Relaxed structures: Pt2B

In Pt2B, every Pt atom was replaced by Ni, Ag, Ir or Au. Each began in the structure of Pt2B, and the atoms and the lattice relaxed within its symmetry.

Pt2B (Pnnm), relaxed in PBEsol (our DFT code):
{"group": "Pnnm", "cell": {"a": 4.242, "b": 5.581, "c": 3.262}, "sites": [["B", "2a", 0, 0, 0], ["Pt", "4g", 0.2488, 0.8357, 0.5]]}

Pt2B (Pnnm), relaxed in SCAN+rVV10 (VASP):
{"group": "Pnnm", "cell": {"a": 4.078, "b": 5.676, "c": 3.287}, "sites": [["B", "2a", 0, 0, 0], ["Pt", "4g", 0.2487, 0.8349, 0.5]]}

Pt2B (Pnnm), relaxed in HISS (our DFT code):
{"group": "Pnnm", "cell": {"a": 4.326, "b": 5.527, "c": 3.221}, "sites": [["B", "2a", 0, 0, 0], ["Pt", "4g", 0.2443, 0.8364, 0.5]]}

Ag2B (Pnnm), unstable to distortion according to a learned potential, relaxed in PBEsol (our DFT code):
{"group": "Pnnm", "cell": {"a": 4.377, "b": 5.441, "c": 3.655}, "sites": [["Ag", "4g", 0.0961, 0.7565, 0.5], ["B", "2a", 0, 0, 0]]}

Ir2B (Pnnm), unstable to distortion according to a learned potential, relaxed in PBEsol (our DFT code):
{"group": "Pnnm", "cell": {"a": 4.46, "b": 5.03, "c": 3.27}, "sites": [["B", "2a", 0, 0, 0], ["Ir", "4g", 0.1004, 0.7431, 0.5]]}

Ir2B (Pnnm), unstable to distortion according to a learned potential, relaxed in r2SCAN (our DFT code):
{"group": "Pnnm", "cell": {"a": 4.469, "b": 5.052, "c": 3.288}, "sites": [["B", "2a", 0, 0, 0], ["Ir", "4g", 0.0988, 0.7433, 0.5]]}

Ir2B (Pnnm), unstable to distortion according to a learned potential, relaxed in HSE06 (our DFT code):
{"group": "Pnnm", "cell": {"a": 4.442, "b": 5.011, "c": 3.283}, "sites": [["B", "2a", 0, 0, 0], ["Ir", "4g", 0.102, 0.7436, 0.5]]}

Au2B (Pnnm), unstable to distortion according to a learned potential, relaxed in SCAN+rVV10 (VASP):
{"group": "Pnnm", "cell": {"a": 4.957, "b": 4.989, "c": 3.634}, "sites": [["Au", "4g", 0.1963, 0.8037, 0.5], ["B", "2a", 0, 0, 0]]}

Au2B (Pnnm), unstable to distortion according to a learned potential, relaxed in HISS (our DFT code):
{"group": "Pnnm", "cell": {"a": 4.985, "b": 5.028, "c": 3.674}, "sites": [["Au", "4g", 0.1964, 0.8039, 0.5], ["B", "2a", 0, 0, 0]]}

Au2B (Pnnm), unstable to distortion according to a learned potential, relaxed in HSE06 (our DFT code):
{"group": "Pnnm", "cell": {"a": 5.006, "b": 5.04, "c": 3.675}, "sites": [["Au", "4g", 0.1959, 0.8038, 0.5], ["B", "2a", 0, 0, 0]]}

Au2B (Pnnm), held on the lattice of Pt2B, relaxed in PBEsol (our DFT code):
{"group": "Pnnm", "cell": {"a": 4.242, "b": 5.581, "c": 3.261}, "sites": [["Au", "4g", 0.2405, 0.3344, 0], ["B", "2a", 0, 0, 0]]}

Au2B (Pnnm), held on the lattice of Pt2B, relaxed in r2SCAN (our DFT code):
{"group": "Pnnm", "cell": {"a": 4.256, "b": 5.629, "c": 3.278}, "sites": [["Au", "4g", 0.2417, 0.3337, 0], ["B", "2a", 0, 0, 0]]}

Au2B (Pnnm), held on the lattice of Pt2B, relaxed in HSE06 (our DFT code):
{"group": "Pnnm", "cell": {"a": 4.32, "b": 5.553, "c": 3.238}, "sites": [["Au", "4g", 0.2392, 0.334, 0], ["B", "2a", 0, 0, 0]]}
